Relaxed structures: SrAg6F8

A uniaxial stress strained SrAg6F8 along [1-100]. Positive strain is tensile. Indices refer to the conventional cell of the ordered crystal (R-3). The atoms and the rest of the lattice relaxed, so that the only stress is the imposed one.

SrAg6F8 (R-3), -3% uniaxial strain along [1-100], relaxed in PBEsol:
{"group": "P-1", "cell": {"a": 5.984, "b": 6.192, "c": 6.253, "alpha": 97.1, "beta": 94.7, "gamma": 95.6}, "sites": [["Ag", "2i", 0.1804, 0.3977, 0.5929], ["Ag", "2i", 0.3929, 0.5902, 0.1754], ["Ag", "2i", 0.3997, 0.822, 0.5925], ["F", "2i", 0.1284, 0.8355, 0.3303], ["F", "2i", 0.1736, 0.6641, 0.8677], ["F", "2i", 0.2674, 0.2617, 0.2627], ["F", "2i", 0.3364, 0.1329, 0.8261], ["Sr", "1a", 0, 0, 0]]}

SrAg6F8 (R-3), -3% uniaxial strain along [1-100], relaxed in r2SCAN:
{"group": "P-1", "cell": {"a": 6.081, "b": 6.294, "c": 6.338, "alpha": 99.79, "beta": 97.07, "gamma": 98.53}, "sites": [["Ag", "2i", 0.1646, 0.3824, 0.5934], ["Ag", "2i", 0.3788, 0.592, 0.1593], ["Ag", "2i", 0.3984, 0.8312, 0.6025], ["F", "2i", 0.144, 0.8459, 0.3198], ["F", "2i", 0.1644, 0.6737, 0.8559], ["F", "2i", 0.2825, 0.2775, 0.2739], ["F", "2i", 0.3225, 0.1432, 0.8284], ["Sr", "1a", 0, 0, 0]]}

SrAg6F8 (R-3), -1.5% uniaxial strain along [1-100], relaxed in PBEsol:
{"group": "P-1", "cell": {"a": 6.076, "b": 6.169, "c": 6.208, "alpha": 96.73, "beta": 95.53, "gamma": 95.92}, "sites": [["Ag", "2i", 0.1781, 0.3984, 0.5939], ["Ag", "2i", 0.3968, 0.593, 0.1759], ["Ag", "2i", 0.4025, 0.8226, 0.5965], ["F", "2i", 0.1305, 0.8325, 0.3311], ["F", "2i", 0.1722, 0.6661, 0.8679], ["F", "2i", 0.2666, 0.2642, 0.2642], ["F", "2i", 0.3337, 0.1324, 0.8279], ["Sr", "1a", 0, 0, 0]]}

SrAg6F8 (R-3), +1.5% uniaxial strain along [1-100], relaxed in PBEsol:
{"group": "P-1", "cell": {"a": 6.109, "b": 6.148, "c": 6.243, "alpha": 96.78, "beta": 97.21, "gamma": 95.95}, "sites": [["Ag", "2i", 0.177, 0.5972, 0.4017], ["Ag", "2i", 0.3948, 0.1751, 0.5929], ["Ag", "2i", 0.4035, 0.5995, 0.8251], ["F", "2i", 0.1323, 0.3296, 0.8319], ["F", "2i", 0.1679, 0.868, 0.6696], ["F", "2i", 0.2686, 0.2683, 0.2661], ["F", "2i", 0.3326, 0.8269, 0.1334], ["Sr", "1a", 0, 0, 0]]}

SrAg6F8 (R-3), +1.5% uniaxial strain along [1-100], relaxed in r2SCAN:
{"group": "P-1", "cell": {"a": 6.199, "b": 6.267, "c": 6.321, "alpha": 99.75, "beta": 100.06, "gamma": 98.59}, "sites": [["Ag", "2i", 0.1611, 0.5942, 0.383], ["Ag", "2i", 0.3768, 0.1549, 0.5937], ["Ag", "2i", 0.4017, 0.611, 0.8372], ["F", "2i", 0.147, 0.3166, 0.8417], ["F", "2i", 0.1565, 0.8518, 0.6784], ["F", "2i", 0.2878, 0.2812, 0.2827], ["F", "2i", 0.3183, 0.8306, 0.1448], ["Sr", "1a", 0, 0, 0]]}

SrAg6F8 (R-3), +3% uniaxial strain along [1-100], relaxed in PBEsol:
{"group": "P-1", "cell": {"a": 6.053, "b": 6.14, "c": 6.326, "alpha": 97.22, "beta": 98.05, "gamma": 95.5}, "sites": [["Ag", "2i", 0.178, 0.5988, 0.4036], ["Ag", "2i", 0.3893, 0.1732, 0.5905], ["Ag", "2i", 0.4018, 0.5978, 0.8263], ["F", "2i", 0.1322, 0.3273, 0.8341], ["F", "2i", 0.1648, 0.8678, 0.6702], ["F", "2i", 0.2713, 0.2699, 0.2658], ["F", "2i", 0.3339, 0.824, 0.1346], ["Sr", "1a", 0, 0, 0]]}

SrAg6F8 (R-3), +3% uniaxial strain along [1-100], other dimensions held, relaxed in PBEsol:
{"group": "P-1", "cell": {"a": 6.194, "b": 6.194, "c": 6.296, "alpha": 97.45, "beta": 97.45, "gamma": 95.65}, "sites": [["Ag", "2i", 0.1745, 0.3965, 0.5945], ["Ag", "2i", 0.4012, 0.5966, 0.1734], ["Ag", "2i", 0.4015, 0.8241, 0.5965], ["F", "2i", 0.1322, 0.8268, 0.3258], ["F", "2i", 0.1777, 0.6735, 0.8638], ["F", "2i", 0.2711, 0.2718, 0.2688], ["F", "2i", 0.3266, 0.135, 0.8274], ["Sr", "1a", 0, 0, 0]]}

SrAg6F8 (R-3), +3% uniaxial strain along [1-100], other dimensions held, relaxed in r2SCAN:
{"group": "P-1", "cell": {"a": 6.292, "b": 6.292, "c": 6.401, "alpha": 100.17, "beta": 100.17, "gamma": 98.33}, "sites": [["Ag", "2i", 0.1527, 0.3776, 0.5955], ["Ag", "2i", 0.3878, 0.5949, 0.1608], ["Ag", "2i", 0.4059, 0.8441, 0.6181], ["F", "2i", 0.1504, 0.8375, 0.3157], ["F", "2i", 0.1764, 0.6876, 0.8523], ["F", "2i", 0.2815, 0.2897, 0.2862], ["F", "2i", 0.3144, 0.1515, 0.8392], ["Sr", "1a", 0, 0, 0]]}
